Computed properties of SrCO3 (P21/m)

SrCO3 was modelled from BaCO3 (P21/m) by replacing Ba by Sr.

How was it computed?
Our DFT code relaxed the cell in r2SCAN, with our DFT code's soft PAW datasets, plane waves to 500 eV, Gaussian smearing of 0.02 eV. That geometry also served for the hybrid HSE06 (our DFT code). A copy was also relaxed with PBEsol (our DFT code).

Computing times, on virtual CPUs of a shared AMD EPYC server
Method | k-points | One run
r2SCAN (our DFT code) | 6×5×4 | 34 s on 1 CPU
PBEsol (our DFT code) | 6×5×4 | 20 s on 1 CPU
r2SCAN (our DFT code, second run) | 6×5×4 | 18 s on 1 CPU
B3PW91 (VASP) | 4×3×3 | not given
HSE06 (our DFT code) | 4×3×3 | 35 s on 1 CPU
HSE06+BSE (VASP) | 6×5×4 | not given
One run is the wall time to compute the 10-atom cell from scratch, at fixed geometry with those k-points, plus any analysis of its bands, orbitals and charges, which differs between methods. The time of a method with +BSE in its name includes its semilocal bands and screening, but not the run whose gap it borrows.

The formation energy's elemental references include diamond-cubic C.

Where are the atoms?
The crystal is monoclinic (P21/m). Its primitive cell in extended XYZ format, in Å:
10
Lattice="4.2966 0 -0.1042 0 5.0811 0 -2.1417 0 6.15" pbc="T T T"
C -0.547 1.27 4.562
C 2.701 3.811 1.483
O -1.579 1.27 5.333
O 3.734 3.811 0.713
O -0.065 0.156 4.139
O 2.22 4.925 1.907
O 2.22 2.697 1.907
O -0.065 2.384 4.139
Sr 0.122 1.27 1.658
Sr 2.033 3.811 4.388

What does the calculation predict?
Band gap (eV): r2SCAN gives 5.24, HSE06 gives 6.52, PBEsol gives 4.52
Formation energy (eV/atom): r2SCAN gives −2.470, PBEsol gives −2.360
Volume per atom (Å³): r2SCAN gives 13.31, PBEsol gives 13.15
Mean static permittivity: r2SCAN gives 7.3, PBEsol gives 8.1
Bulk modulus (GPa): PBEsol gives 61
Harmonic-mean electron mass (m_e): r2SCAN gives 1.252, PBEsol gives 1.262

In r2SCAN the gap is indirect; the valence edge is mainly O p; the conduction edge is mainly Sr d, C p and O p. Excitons were added by the Bethe-Salpeter equation (HSE06+BSE, in VASP), on PBEsol bands moved rigidly to the gap of HSE06. In tests, such excitons' binding energies lay up to 35% above those of published calculations. The ions are held still. In a polar crystal their screening weakens the real binding, at times severalfold if it is well under 1 eV. The equation's k-mesh and limited bands can put its refractive index 5% off, or 10% near the absorption edge. HSE06's gap is often 1 to 3 eV too narrow in a wide-gap crystal, and about 1 eV in a thin film, which puts the excitons too low by as much, and an index up to 15% too high. In HSE06+BSE, the lowest direct exciton's binding energy is 2.57 eV and the mean refractive index at 589 nm is 1.73. The binding energy counts from the smallest direct gap, and that exciton is dark or weak.

What has been measured?
A sample of this composition has been made, with a cell that fits Pnma (Biedermann et al., 2017).

What is known of its stability?
At 0 K, r2SCAN finds no imaginary vibration at the zone centre.